Relaxed structures: TiWAs2

One point defect at a time was put into strained TiWAs2: As vacancy (next to 2 Ti and 4 W); W vacancy. The perfect cell has 36 atoms. Its lattice was held, and the atoms relaxed.

TiWAs2 (Imm2), under +1% of biaxial strain in the (010) plane ({100} on the underlying tetragonal axes), relaxed in PBEsol (Quantum ESPRESSO):
{"group": "Imm2", "cell": {"a": 3.359, "b": 3.362, "c": 11.509}, "sites": [["As", "2a", 0, 0, 0.9151], ["As", "2b", 0, 0.5, 0.669], ["Ti", "2b", 0, 0.5, 0.247], ["W", "2a", 0, 0, 0.5037]]}

A neutral As vacancy (next to 2 Ti and 4 W) in TiWAs2 (Imm2), under +1% of biaxial strain in the (010) plane ({100} on the underlying tetragonal axes), 36-atom cell, spin-polarized, relaxed in PBEsol (Quantum ESPRESSO):
{"group": "Imm2", "cell": {"a": 10.078, "b": 10.087, "c": 11.509}, "sites": [["As", "2b", 0, 0.5, 0.0019], ["As", "4c", 0.1644, 0, 0.4985], ["As", "4c", 0.1693, 0.5, 0.7501], ["As", "4d", 0, 0.1633, 0.0053], ["As", "4d", 0, 0.3276, 0.2474], ["As", "8e", 0.1669, 0.3328, 0.5012], ["As", "8e", 0.1675, 0.1662, 0.7494], ["Ti", "2b", 0, 0.5, 0.5829], ["Ti", "4c", 0.169, 0, 0.0825], ["Ti", "4d", 0, 0.1661, 0.5808], ["Ti", "8e", 0.1669, 0.3341, 0.08], ["W", "2a", 0, 0, 0.8367], ["W", "4c", 0.163, 0.5, 0.336], ["W", "4d", 0, 0.3326, 0.8374], ["W", "8e", 0.1669, 0.1674, 0.3361]]}

A neutral W vacancy in TiWAs2 (Imm2), under +1% of biaxial strain in the (010) plane ({100} on the underlying tetragonal axes), 36-atom cell, relaxed in PBEsol (Quantum ESPRESSO):
{"group": "Imm2", "cell": {"a": 10.078, "b": 10.087, "c": 11.509}, "sites": [["As", "2a", 0, 0, 0.2471], ["As", "2b", 0, 0.5, 0.003], ["As", "4c", 0.1637, 0, 0.5067], ["As", "4c", 0.1688, 0.5, 0.7462], ["As", "4d", 0, 0.1669, 0.9936], ["As", "4d", 0, 0.3303, 0.2459], ["As", "8e", 0.168, 0.3349, 0.5007], ["As", "8e", 0.1685, 0.1668, 0.7549], ["Ti", "2b", 0, 0.5, 0.5808], ["Ti", "4c", 0.1622, 0, 0.0785], ["Ti", "4d", 0, 0.1733, 0.585], ["Ti", "8e", 0.1662, 0.3318, 0.0807], ["W", "4c", 0.1623, 0.5, 0.335], ["W", "4d", 0, 0.3365, 0.8355], ["W", "8e", 0.1653, 0.1647, 0.3368]]}
